Computed properties of NiPt6In (P4/mmm)

NiPt6In was modelled from CoPt6In (P4/mmm) by replacing Co by Ni.

How was it computed?
VASP relaxed the cell in PBEsol, with PBE PAW potentials (Ni, In_d, Pt), a 500 eV cutoff, Gaussian smearing of 0.1 eV. A copy was also relaxed with the machine-learned potential PET-OMat-S.

Computing times, on virtual CPUs of a shared AMD EPYC server
Method | k-points | One run
PBEsol (VASP) | 9×9×5 | not given
PET-OMat-S | n/a | under 1 s on 1 CPU
PBEsol+DMFT (w2dynamics) | 10×10×6 | 16 min on 8 CPUs
One run is the wall time to compute the 8-atom cell from scratch, at fixed geometry with those k-points, plus any analysis of its bands, orbitals and charges, which differs between methods. DMFT's k-points and times are for primitive cells, which can have fewer atoms, and one run covers its bands and all the iterations of its loop.

The properties listed below are for a state with no moment on Ni. The density of states is a broadened average over interpolated bands, and can be 20% or more from the value at the Fermi level itself.

Where are the atoms?
The crystal is tetragonal (P4/mmm). Its primitive cell in POSCAR format:
NiPt6In
1.0
-3.9141 0 0
0 -3.9141 0
0 0 7.7999
Ni In Pt
1 1 6
Direct
0 0 0
0 0 0.5
0.5 0.5 0
0.5 0.5 0.5
0 0.5 0.2378
0 0.5 0.7622
0.5 0 0.2378
0.5 0 0.7622

What does the calculation predict?
Property | Method and value
Formation energy (eV/atom) | PBEsol gives −0.194, PET-OMat-S gives −0.193
Volume per atom (Å³) | PBEsol gives 14.94, PET-OMat-S gives 15.57
Bulk modulus (GPa) | PET-OMat-S gives 203
Density of states at E_F (states/eV per atom) | PBEsol gives 1.23

It has no band gap in PBEsol, and the states at the Fermi level are mainly Pt d and Ni d. Dynamical mean-field theory (PBEsol+DMFT in w2dynamics; U = 8.5 eV and J = 0.93 eV on Ni d) describes the paramagnet at 600 K. Such results depend on U and J. The paramagnet is a Fermi liquid. It has a mass enhancement of 1.3 and no large unscreened d moment.

What is known of its stability?
At 0 K, PET-OMat-S finds no imaginary vibration in a supercell of 32 atoms.